Relaxed structures: ScNi2Si3

A uniaxial stress strained ScNi2Si3 along [100]. Positive strain is tensile. The atoms and the rest of the lattice relaxed, so that the only stress is the imposed one.

ScNi2Si3 (I4/mmm), relaxed in r2SCAN (VASP):
{"group": "I4/mmm", "cell": {"a": 3.784, "c": 23.548}, "sites": [["Ni", "4d", 0, 0.5, 0.25], ["Ni", "4e", 0, 0, 0.4005], ["Sc", "4e", 0, 0, 0.1505], ["Si", "4e", 0, 0, 0.3055], ["Si", "8g", 0, 0.5, 0.0502]]}

ScNi2Si3 (I4/mmm), relaxed in PBEsol (VASP):
{"group": "I4/mmm", "cell": {"a": 3.763, "c": 23.533}, "sites": [["Ni", "4d", 0, 0.5, 0.25], ["Ni", "4e", 0, 0, 0.4], ["Sc", "4e", 0, 0, 0.1502], ["Si", "4e", 0, 0, 0.3056], ["Si", "8g", 0, 0.5, 0.0502]]}

ScNi2Si3 (I4/mmm), relaxed in N12 (VASP):
{"group": "I4/mmm", "cell": {"a": 3.715, "c": 23.578}, "sites": [["Ni", "4d", 0, 0.5, 0.25], ["Ni", "4e", 0, 0, 0.4002], ["Sc", "4e", 0, 0, 0.1486], ["Si", "4e", 0, 0, 0.3063], ["Si", "8g", 0, 0.5, 0.0492]]}

ScNi2Si3 (I4/mmm), +1% uniaxial strain along [100], relaxed in r2SCAN (VASP):
{"group": "Immm", "cell": {"a": 3.788, "b": 3.821, "c": 23.423}, "sites": [["Ni", "4i", 0, 0, 0.2497], ["Ni", "4j", 0, 0.5, 0.0995], ["Sc", "4j", 0, 0.5, 0.3491], ["Si", "4i", 0, 0, 0.0506], ["Si", "4i", 0, 0, 0.4496], ["Si", "4j", 0, 0.5, 0.1949]]}

ScNi2Si3 (I4/mmm), +1% uniaxial strain along [100], relaxed in PBEsol (VASP):
{"group": "Immm", "cell": {"a": 3.766, "b": 3.801, "c": 23.413}, "sites": [["Ni", "4i", 0, 0, 0.4], ["Ni", "4j", 0, 0.5, 0.2503], ["Sc", "4i", 0, 0, 0.1505], ["Si", "4i", 0, 0, 0.3052], ["Si", "4j", 0, 0.5, 0.0504], ["Si", "4j", 0, 0.5, 0.4494]]}

ScNi2Si3 (I4/mmm), +1% uniaxial strain along [100], relaxed in N12 (VASP):
{"group": "Immm", "cell": {"a": 3.712, "b": 3.753, "c": 23.475}, "sites": [["Ni", "4i", 0, 0, 0.4003], ["Ni", "4j", 0, 0.5, 0.2504], ["Sc", "4i", 0, 0, 0.1488], ["Si", "4i", 0, 0, 0.306], ["Si", "4j", 0, 0.5, 0.0493], ["Si", "4j", 0, 0.5, 0.4505]]}

ScNi2Si3 (I4/mmm), +2% uniaxial strain along [100], relaxed in r2SCAN (VASP):
{"group": "Immm", "cell": {"a": 3.792, "b": 3.859, "c": 23.302}, "sites": [["Ni", "4i", 0, 0, 0.2494], ["Ni", "4j", 0, 0.5, 0.0994], ["Sc", "4j", 0, 0.5, 0.3488], ["Si", "4i", 0, 0, 0.0509], ["Si", "4i", 0, 0, 0.4493], ["Si", "4j", 0, 0.5, 0.1954]]}

ScNi2Si3 (I4/mmm), +2% uniaxial strain along [100], relaxed in PBEsol (VASP):
{"group": "Immm", "cell": {"a": 3.77, "b": 3.838, "c": 23.291}, "sites": [["Ni", "4i", 0, 0, 0.4001], ["Ni", "4j", 0, 0.5, 0.2506], ["Sc", "4i", 0, 0, 0.1509], ["Si", "4i", 0, 0, 0.3047], ["Si", "4j", 0, 0.5, 0.0506], ["Si", "4j", 0, 0.5, 0.4491]]}

ScNi2Si3 (I4/mmm), +2% uniaxial strain along [100], relaxed in N12 (VASP):
{"group": "Immm", "cell": {"a": 3.712, "b": 3.79, "c": 23.359}, "sites": [["Ni", "4i", 0, 0, 0.4003], ["Ni", "4j", 0, 0.5, 0.2507], ["Sc", "4i", 0, 0, 0.149], ["Si", "4i", 0, 0, 0.3056], ["Si", "4j", 0, 0.5, 0.0495], ["Si", "4j", 0, 0.5, 0.4502]]}

ScNi2Si3 (I4/mmm), +3% uniaxial strain along [100], relaxed in r2SCAN (VASP):
{"group": "Immm", "cell": {"a": 3.796, "b": 3.897, "c": 23.191}, "sites": [["Ni", "4i", 0, 0, 0.2492], ["Ni", "4j", 0, 0.5, 0.0994], ["Sc", "4j", 0, 0.5, 0.3485], ["Si", "4i", 0, 0, 0.0513], ["Si", "4i", 0, 0, 0.4491], ["Si", "4j", 0, 0.5, 0.1958]]}

ScNi2Si3 (I4/mmm), +3% uniaxial strain along [100], relaxed in PBEsol (VASP):
{"group": "Immm", "cell": {"a": 3.774, "b": 3.876, "c": 23.17}, "sites": [["Ni", "4i", 0, 0, 0.4002], ["Ni", "4j", 0, 0.5, 0.2509], ["Sc", "4i", 0, 0, 0.1512], ["Si", "4i", 0, 0, 0.3043], ["Si", "4j", 0, 0.5, 0.0509], ["Si", "4j", 0, 0.5, 0.4487]]}

ScNi2Si3 (I4/mmm), +3% uniaxial strain along [100], relaxed in N12 (VASP):
{"group": "Immm", "cell": {"a": 3.715, "b": 3.827, "c": 23.236}, "sites": [["Ni", "4i", 0, 0, 0.4004], ["Ni", "4j", 0, 0.5, 0.2511], ["Sc", "4i", 0, 0, 0.1492], ["Si", "4i", 0, 0, 0.3052], ["Si", "4j", 0, 0.5, 0.0497], ["Si", "4j", 0, 0.5, 0.4499]]}

ScNi2Si3 (I4/mmm), +3% uniaxial strain along [100], other dimensions held, relaxed in r2SCAN (VASP):
{"group": "Immm", "cell": {"a": 3.784, "b": 3.897, "c": 23.55}, "sites": [["Ni", "4i", 0, 0, 0.4007], ["Ni", "4j", 0, 0.5, 0.2509], ["Sc", "4i", 0, 0, 0.1512], ["Si", "4i", 0, 0, 0.3049], ["Si", "4j", 0, 0.5, 0.0504], ["Si", "4j", 0, 0.5, 0.4491]]}

ScNi2Si3 (I4/mmm), +3% uniaxial strain along [100], other dimensions held, relaxed in PBEsol (VASP):
{"group": "Immm", "cell": {"a": 3.763, "b": 3.876, "c": 23.532}, "sites": [["Ni", "4i", 0, 0, 0.249], ["Ni", "4j", 0, 0.5, 0.0998], ["Sc", "4j", 0, 0.5, 0.3492], ["Si", "4i", 0, 0, 0.0509], ["Si", "4i", 0, 0, 0.4496], ["Si", "4j", 0, 0.5, 0.1951]]}

ScNi2Si3 (I4/mmm), +3% uniaxial strain along [100], other dimensions held, relaxed in N12 (VASP):
{"group": "Immm", "cell": {"a": 3.716, "b": 3.827, "c": 23.577}, "sites": [["Ni", "4i", 0, 0, 0.249], ["Ni", "4j", 0, 0.5, 0.0995], ["Sc", "4j", 0, 0.5, 0.3511], ["Si", "4i", 0, 0, 0.0498], ["Si", "4i", 0, 0, 0.4507], ["Si", "4j", 0, 0.5, 0.1943]]}
